Relaxed structures: Sc3VO6

The amount of Zr in Sc3VO6 was varied, by putting it in place of one Sc atom in cells of 40 and 20 atoms. In each cell the atoms and the lattice relaxed.

Sc3VO6 (R-3), spin-polarized, relaxed in PBEsol:
{"group": "R-3", "cell": {"a": 8.774, "c": 10.131}, "sites": [["O", "18f", 0.0247, 0.21, 0.4005], ["O", "18f", 0.0276, 0.1876, 0.8789], ["Sc", "18f", 0.0434, 0.2678, 0.2033], ["V", "3a", 0, 0, 0], ["V", "3b", 0, 0, 0.5]]}

Zr substituting for Sc in Sc3VO6 (R-3), 8.33% Zr, spin-polarized, relaxed in r2SCAN:
40
Lattice="-4.4369 -2.5396 6.8558 0.0293 -5.1144 -6.8499 4.4007 -2.5526 6.8274" pbc="T T T"
O -1.024 -6.575 -2.728
O 1.802 -5.304 -2.735
O -0.748 -3.442 -2.735
V 0.017 -5.095 -1.708
O 0.768 -6.803 -0.703
O -1.782 -4.923 -0.692
O 1.055 -3.658 -0.692
V 0 -0.005 0.014
O -3.464 -6.444 1.25
O 0.573 -1.431 1.249
O 2.893 -7.459 1.286
Sc 0.839 -7.14 1.329
Sc -2.18 -4.774 1.322
Sc 1.384 -3.385 1.307
Sc -2.253 -7.975 2.124
Sc 3.618 -5.616 2.086
O 1.54 -5.313 2.097
Sc -1.393 -1.72 2.088
O -0.946 -6.325 2.173
O -0.578 -3.671 2.181
V -0.005 -5.119 3.389
O 0.931 -3.881 4.645
Sc 1.352 -8.468 4.72
O 0.562 -6.525 4.656
O -1.536 -4.876 4.735
Sc -3.654 -4.606 4.739
Sc 2.265 -2.215 4.724
Sc -1.388 -6.822 5.538
Sc 2.173 -5.45 5.508
Zr -0.822 -3.05 5.517
O -0.571 -8.773 5.599
O 3.458 -3.767 5.588
O -2.891 -2.751 5.55
O -1.043 -6.53 7.529
O 1.751 -5.288 7.519
O -0.786 -3.429 7.51
V -0.015 -5.106 8.554
O 0.737 -6.763 9.571
O -1.781 -4.896 9.576
O 1.008 -3.651 9.568

Zr substituting for Sc in Sc3VO6 (R-3), 8.33% Zr, spin-polarized, relaxed in PBEsol:
40
Lattice="-4.4032 -2.5367 6.7664 0.0016 -5.087 -6.7704 4.4009 -2.5373 6.7648" pbc="T T T"
O -1.036 -6.526 -2.702
O 1.753 -5.269 -2.693
O -0.719 -3.471 -2.708
V 0.005 -5.067 -1.689
O 0.72 -6.72 -0.686
O -1.753 -4.907 -0.691
O 1.041 -3.653 -0.678
V -0.003 -0.003 0.01
O 2.873 -7.412 1.233
O -3.454 -6.405 1.235
O 0.582 -1.43 1.246
Sc 0.814 -7.113 1.342
Sc -2.166 -4.756 1.316
Sc 1.37 -3.366 1.323
Sc -1.377 -1.716 2.034
Sc -2.254 -7.944 2.081
O -0.951 -6.309 2.134
Sc 3.611 -5.58 2.052
O 1.533 -5.294 2.133
O -0.588 -3.649 2.149
V 0.001 -5.094 3.357
O 0.576 -6.502 4.623
O -1.524 -4.855 4.644
O 0.945 -3.852 4.616
Sc 1.343 -8.428 4.691
Sc -3.637 -4.597 4.698
Sc 2.271 -2.202 4.695
Sc 2.171 -5.424 5.442
Zr -0.797 -3.031 5.434
O -0.575 -8.726 5.523
Sc -1.37 -6.795 5.456
O 3.454 -3.762 5.524
O -2.868 -2.748 5.52
O -1.037 -6.497 7.447
O 1.749 -5.266 7.437
O -0.732 -3.456 7.424
V 0.005 -5.09 8.463
O 0.722 -6.694 9.469
O -1.745 -4.88 9.469
O 1.036 -3.647 9.463

Zr substituting for Sc in Sc3VO6 (R-3), 16.7% Zr, spin-polarized, relaxed in r2SCAN:
20
Lattice="4.4216 2.5626 3.418 -4.4507 2.569 3.4511 -0.0091 -5.1121 3.4199" pbc="T T T"
O -1.067 -1.479 4.131
O 1.794 -0.176 4.116
O -0.796 1.685 4.102
O 0.929 -3.884 4.675
Sc 2.269 -2.217 4.728
O -3.886 1.144 4.722
O 2.887 2.795 4.741
Sc -3.096 -0.797 4.756
Sc 0.777 3.071 4.778
V -0.011 0.015 5.156
Zr -0.82 -3.049 5.52
Sc 3.025 0.835 5.519
O -2.906 -2.761 5.553
O 3.846 -1.112 5.585
Sc -2.286 2.232 5.573
O -0.975 3.898 5.6
O 0.743 -1.69 6.164
O -1.827 0.196 6.173
O 1.04 1.499 6.168
V -0.03 5.112 6.856

Zr substituting for Sc in Sc3VO6 (R-3), 16.7% Zr, spin-polarized, relaxed in PBEsol:
20
Lattice="4.4126 2.5496 3.3942 -4.4196 2.5524 3.4011 -0.0011 -5.0902 3.3889" pbc="T T T"
O -1.046 -1.449 4.083
O 1.769 -0.179 4.08
O -0.75 1.641 4.056
O 0.945 -3.861 4.638
Sc 2.277 -2.208 4.703
Sc -3.073 -0.8 4.717
O -3.843 1.127 4.666
O 2.884 2.78 4.674
Sc 0.78 3.048 4.746
V 0.005 0.01 5.104
Zr -0.795 -3.033 5.446
Sc 3.032 0.829 5.448
O -2.877 -2.753 5.523
O 3.831 -1.101 5.535
Sc -2.261 2.214 5.493
O -0.959 3.866 5.533
O 0.736 -1.651 6.107
O -1.774 0.19 6.102
O 1.045 1.46 6.108
V -0.01 5.087 6.783
